Relaxed structures: Na2MgCl4

Films of Na2MgCl4 with (100) faces were cut to different thicknesses. Each has the bulk's composition, and bare surfaces. Indices refer to the conventional cell of the ordered crystal (Pbam). The in-plane lattice was held at the bulk's, and all atoms relaxed.

The (100) surface of Na2MgCl4 (Pbam), 6.9 Å film, relaxed in PBEsol (VASP):
14
Lattice="11.7844 0 0 0 3.7868 0 0 0 19.6832" pbc="T T F"
Cl 10.807 1.893 6.732
Cl 2.101 0 6.814
Mg 0.047 0 8.037
Na 8.592 1.893 8.142
Na 3.215 1.893 8.234
Cl 9.784 0 9.539
Cl 0.807 1.893 9.664
Cl 6.699 1.893 10.019
Cl 3.892 0 10.144
Na 9.108 1.893 11.449
Na 2.7 1.893 11.541
Mg 5.939 0 11.647
Cl 7.993 0 12.869
Cl 4.915 1.893 12.951

The (100) surface of Na2MgCl4 (Pbam), 10.3 Å film, relaxed in PBEsol (VASP):
21
Lattice="11.7844 0 0 0 3.7868 0 0 0 23.1191" pbc="T T F"
Cl 10.813 1.893 6.578
Cl 2.21 0 7.092
Mg 11.76 0 7.928
Na 8.385 1.893 7.865
Na 3.197 1.893 8.679
Cl 9.538 0 9.191
Cl 0.536 1.893 9.664
Cl 6.41 1.893 9.89
Cl 3.602 0 10.678
Na 9.76 1.893 11.146
Mg 5.892 0 11.56
Na 2.024 1.893 11.973
Cl 8.182 0 12.441
Cl 5.375 1.893 13.23
Cl 11.248 1.893 13.455
Cl 2.247 0 13.928
Na 8.587 1.893 14.44
Mg 0.024 0 15.191
Na 3.399 1.893 15.254
Cl 9.575 0 16.028
Cl 0.971 1.893 16.541

The (100) surface of Na2MgCl4 (Pbam), 13.7 Å film, relaxed in PBEsol (VASP):
28
Lattice="11.7844 0 0 0 3.7868 0 0 0 26.5551" pbc="T T F"
Cl 10.904 1.893 6.622
Cl 2.259 0 7.137
Na 8.465 1.893 7.834
Mg 0.038 0 7.994
Na 3.236 1.893 8.718
Cl 9.576 0 9.204
Cl 0.589 1.893 9.748
Cl 6.376 1.893 9.717
Cl 3.584 0 10.719
Na 9.872 1.893 11.162
Mg 5.927 0 11.397
Na 2.15 1.893 12.168
Cl 8.202 0 12.348
Cl 5.421 1.893 13.037
Cl 11.313 1.893 13.518
Cl 2.31 0 14.207
Na 8.042 1.893 14.387
Mg 0.035 0 15.158
Na 3.98 1.893 15.393
Cl 9.476 0 15.836
Cl 0.483 1.893 16.838
Cl 6.481 1.893 16.807
Cl 3.684 0 17.351
Na 9.128 1.893 17.837
Mg 5.931 0 18.561
Na 2.573 1.893 18.721
Cl 8.151 0 19.418
Cl 5.011 1.893 19.934

The (100) surface of Na2MgCl4 (Pbam), 17.2 Å film, relaxed in PBEsol (VASP):
35
Lattice="11.7844 0 0 0 3.7868 0 0 0 29.991" pbc="T T F"
Cl 10.875 1.893 6.596
Cl 2.241 0 7.109
Na 8.435 1.893 7.804
Mg 0.019 0 7.971
Na 3.206 1.893 8.698
Cl 9.541 0 9.175
Cl 0.561 1.893 9.713
Cl 6.378 1.893 9.768
Cl 3.57 0 10.699
Na 9.78 1.893 11.115
Mg 5.892 0 11.441
Na 2.17 1.893 12.151
Cl 8.165 0 12.38
Cl 5.362 1.893 13.091
Cl 11.305 1.893 13.379
Cl 2.327 0 14.198
Na 7.946 1.893 14.417
Mg 0 0 14.996
Na 3.839 1.893 15.574
Cl 9.457 0 15.793
Cl 0.48 1.893 16.612
Cl 6.422 1.893 16.9
Cl 3.619 0 17.611
Na 9.615 1.893 17.84
Mg 5.892 0 18.55
Na 2.004 1.893 18.876
Cl 8.215 0 19.292
Cl 5.407 1.893 20.223
Cl 11.223 1.893 20.278
Cl 2.244 0 20.816
Na 8.579 1.893 21.294
Mg 11.766 0 22.02
Na 3.35 1.893 22.187
Cl 9.543 0 22.882
Cl 0.909 1.893 23.395
